Crystal record: CeAl3 (Pm-3m)

This crystal was built from CeSn3 (Pm-3m) by replacing Sn by Al.

Structure relaxed by PBEsol in our DFT code. Relaxed separately: the machine-learned potential SevenNet-0 and r2SCAN (VASP).

Computing times, on virtual CPUs of a shared Intel Xeon (Granite Rapids) server
Method | k-points | One run
PBEsol (our DFT code) | 8×8×8 | 7.7 s on 1 CPU
r2SCAN (VASP) | 8×8×8 | not given
SevenNet-0 | n/a | under 1 s on 1 CPU
One run is the wall time to compute the 4-atom cell from scratch, at fixed geometry with those k-points, plus any analysis of its bands, orbitals and charges, which differs between methods.

The Fermi velocity is from interpolated bands, which at times puts it 10 to 20% too low. The density of states is a broadened average over interpolated bands, and can be 20% or more from the value at the Fermi level itself. A review of the runs doubts the density of states, as the average over energy may be far from the value at the Fermi level itself, and can even change the other way.

Property | PBEsol | SevenNet-0 | r2SCAN
Formation energy (eV/atom) | −0.334 | −0.400 | −0.346
Volume per atom (Å³) | 19.85 | 20.33 | 20.11
Bulk modulus (GPa) | 80 | 81 | 80
Density of states at E_F (states/eV per atom) | 1.64 | n/a | 1.49
Shear modulus (GPa) | 60 | 30 | 62
Debye temperature from elasticity (K) | 437 | 318 | 443
Highest phonon at Γ (cm⁻¹) | 268 | 210 | 270
Mean Fermi velocity (10⁵ m/s) | 1.9 | n/a | 2.1

It has no band gap in PBEsol, and the states at the Fermi level are mainly Ce f. With 10×10×10 k-points in place of 8×8×8, PBEsol gives a mean Fermi velocity of 2.3 × 10⁵ m/s.

A sample of this composition has been made, with a cell that fits P63/mmc (quoted by Harada et al., 2009).

At 0 K, PBEsol finds no imaginary vibration at the zone centre, though SevenNet-0 finds it unstable, with imaginary vibration in a supercell of 32 atoms (down to 43i cm⁻¹).

The crystal is cubic, Pm-3m (No. 221), with a = 4.298 Å. Its sites are Al 3c (0, 1/2, 1/2); Ce 1a (0, 0, 0).